Relaxed structures: LiAu6Cd

In LiAu6Cd, every Au atom was replaced by Cu, Ag or Hg. Each began in the structure of LiAu6Cd, and the atoms and the lattice relaxed within its symmetry.

LiHg6Cd (P4/mmm), held on the lattice of LiAu6Cd, relaxed in PBEsol (Quantum ESPRESSO):
{"group": "P4/mmm", "cell": {"a": 4.056, "c": 8.104}, "sites": [["Cd", "1a", 0, 0, 0], ["Hg", "1c", 0.5, 0.5, 0], ["Hg", "1d", 0.5, 0.5, 0.5], ["Hg", "4i", 0, 0.5, 0.2613], ["Li", "1b", 0, 0, 0.5]]}
